Relaxed structures: MgSn2CdS4

Hydrostatic pressure was applied to MgSn2CdS4. The atoms and the lattice relaxed at each pressure.

MgSn2CdS4 (Cmmm), unstable to distortion according to a learned potential, relaxed in r2SCAN (VASP):
{"group": "Cmmm", "cell": {"a": 7.915, "b": 11.164, "c": 3.945}, "sites": [["Cd", "2b", 0, 0.5, 0], ["Mg", "2a", 0, 0, 0], ["S", "4h", 0.2417, 0, 0.5], ["S", "4i", 0, 0.243, 0], ["Sn", "4f", 0.25, 0.25, 0.5]]}

MgSn2CdS4 (Cmmm), unstable to distortion according to a learned potential, relaxed in PBE (VASP):
{"group": "Cmmm", "cell": {"a": 7.967, "b": 11.245, "c": 3.974}, "sites": [["Cd", "2b", 0, 0.5, 0], ["Mg", "2a", 0, 0, 0], ["S", "4h", 0.2416, 0, 0.5], ["S", "4i", 0, 0.2419, 0], ["Sn", "4f", 0.25, 0.25, 0.5]]}

MgSn2CdS4 (Cmmm), at 2 GPa, relaxed in r2SCAN (VASP):
{"group": "Cmmm", "cell": {"a": 7.848, "b": 11.053, "c": 3.905}, "sites": [["Cd", "2b", 0, 0.5, 0], ["Mg", "2a", 0, 0, 0], ["S", "4h", 0.2405, 0, 0.5], ["S", "4i", 0, 0.2438, 0], ["Sn", "4f", 0.25, 0.25, 0.5]]}

MgSn2CdS4 (Cmmm), at 2 GPa, relaxed in PBE (VASP):
{"group": "Cmmm", "cell": {"a": 7.897, "b": 11.119, "c": 3.929}, "sites": [["Cd", "2b", 0, 0.5, 0], ["Mg", "2a", 0, 0, 0], ["S", "4h", 0.2397, 0, 0.5], ["S", "4i", 0, 0.2433, 0], ["Sn", "4f", 0.25, 0.25, 0.5]]}

MgSn2CdS4 (Cmmm), at 4 GPa, relaxed in r2SCAN (VASP):
{"group": "Cmmm", "cell": {"a": 7.787, "b": 10.955, "c": 3.869}, "sites": [["Cd", "2b", 0, 0.5, 0], ["Mg", "2a", 0, 0, 0], ["S", "4h", 0.2397, 0, 0.5], ["S", "4i", 0, 0.2442, 0], ["Sn", "4f", 0.25, 0.25, 0.5]]}

MgSn2CdS4 (Cmmm), at 4 GPa, relaxed in PBE (VASP):
{"group": "Cmmm", "cell": {"a": 7.831, "b": 11.012, "c": 3.891}, "sites": [["Cd", "2b", 0, 0.5, 0], ["Mg", "2a", 0, 0, 0], ["S", "4h", 0.239, 0, 0.5], ["S", "4i", 0, 0.2438, 0], ["Sn", "4f", 0.25, 0.25, 0.5]]}

MgSn2CdS4 (Cmmm), at 6 GPa, relaxed in r2SCAN (VASP):
{"group": "Cmmm", "cell": {"a": 7.733, "b": 10.868, "c": 3.837}, "sites": [["Cd", "2b", 0, 0.5, 0], ["Mg", "2a", 0, 0, 0], ["S", "4h", 0.2392, 0, 0.5], ["S", "4i", 0, 0.2444, 0], ["Sn", "4f", 0.25, 0.25, 0.5]]}

MgSn2CdS4 (Cmmm), at 6 GPa, relaxed in PBE (VASP):
{"group": "Cmmm", "cell": {"a": 7.772, "b": 10.919, "c": 3.856}, "sites": [["Cd", "2b", 0, 0.5, 0], ["Mg", "2a", 0, 0, 0], ["S", "4h", 0.2385, 0, 0.5], ["S", "4i", 0, 0.244, 0], ["Sn", "4f", 0.25, 0.25, 0.5]]}

MgSn2CdS4 (Cmmm), at 8 GPa, relaxed in r2SCAN (VASP):
{"group": "Cmmm", "cell": {"a": 7.685, "b": 10.787, "c": 3.807}, "sites": [["Cd", "2b", 0, 0.5, 0], ["Mg", "2a", 0, 0, 0], ["S", "4h", 0.2387, 0, 0.5], ["S", "4i", 0, 0.2446, 0], ["Sn", "4f", 0.25, 0.25, 0.5]]}

MgSn2CdS4 (Cmmm), at 8 GPa, relaxed in PBE (VASP):
{"group": "Cmmm", "cell": {"a": 7.721, "b": 10.834, "c": 3.824}, "sites": [["Cd", "2b", 0, 0.5, 0], ["Mg", "2a", 0, 0, 0], ["S", "4h", 0.238, 0, 0.5], ["S", "4i", 0, 0.2441, 0], ["Sn", "4f", 0.25, 0.25, 0.5]]}
